Crystal record: Mg2Zn2HF7 (Cm)

This crystal was built from MgZnF4 (P-421m; itself made from MgF2 by substitution) by replacing 12.5% of the F by H in an ordered pattern.

How was it computed?
We optimised the atoms and lattice with plane-wave PBE in VASP, keeping the symmetry. We then ran the hybrid r2SCANh (VASP) on the result. For comparison we relaxed it with the machine-learned potential PET-MAD-S 1.6.

Computing times, on virtual CPUs of a shared server
Method | k-points | One run
PBE (VASP) | 5×5×4 | 3.5 min on 2 CPUs
r2SCANh (VASP) | 3×3×2 | 4.4 min on 6 CPUs
PET-MAD-S 1.6 | n/a | under 1 s on 1 CPU
One run is the wall time to compute the 12-atom cell from scratch, at fixed geometry with those k-points, plus any analysis of its bands, orbitals and charges, which differs between methods.

The r2SCANh k-mesh misses a band edge, which was reached by a step of 0.14 eV along the PBE bands.

Where are the atoms?
The crystal is monoclinic (Cm). Its primitive cell in extended XYZ format, in Å:
12
Lattice="4.6925 -0.0492 -0.0842 -0.0492 4.6925 -0.0842 -0.1112 -0.1112 6.281" pbc="T T T"
H 0.866 3.237 3.721
F 1.301 0.832 5.47
F 3.67 1.299 3.882
F 3.153 3.622 5.386
F 0.899 3.27 0.635
F 1.387 0.877 2.256
F 3.745 1.374 0.748
F 3.198 3.708 2.172
Mg 4.47 2.1 5.476
Mg 2.349 -0.022 0.728
Zn 2.099 4.469 3.768
Zn 0.056 2.427 2.433

What does the calculation predict?
Property | Method and value
Band gap (eV) | PBE gives 4.65, r2SCANh gives 6.33
Formation energy (eV/atom) | PBE gives −2.576, PET-MAD-S 1.6 gives −2.856
Volume per atom (Å³) | PBE gives 11.52, PET-MAD-S 1.6 gives 10.95
Bulk modulus (GPa) | PET-MAD-S 1.6 gives 92

In PBE the gap is indirect; the valence edge is mainly F p and Zn d; the conduction edge is mainly Zn s.

What is known of its stability?
At 0 K, PET-MAD-S 1.6 finds no imaginary vibration in a supercell of 48 atoms. Its PBE energy of mixing from MgZnF4 and MgZnH4 in the P-421m structure is −22 meV/atom.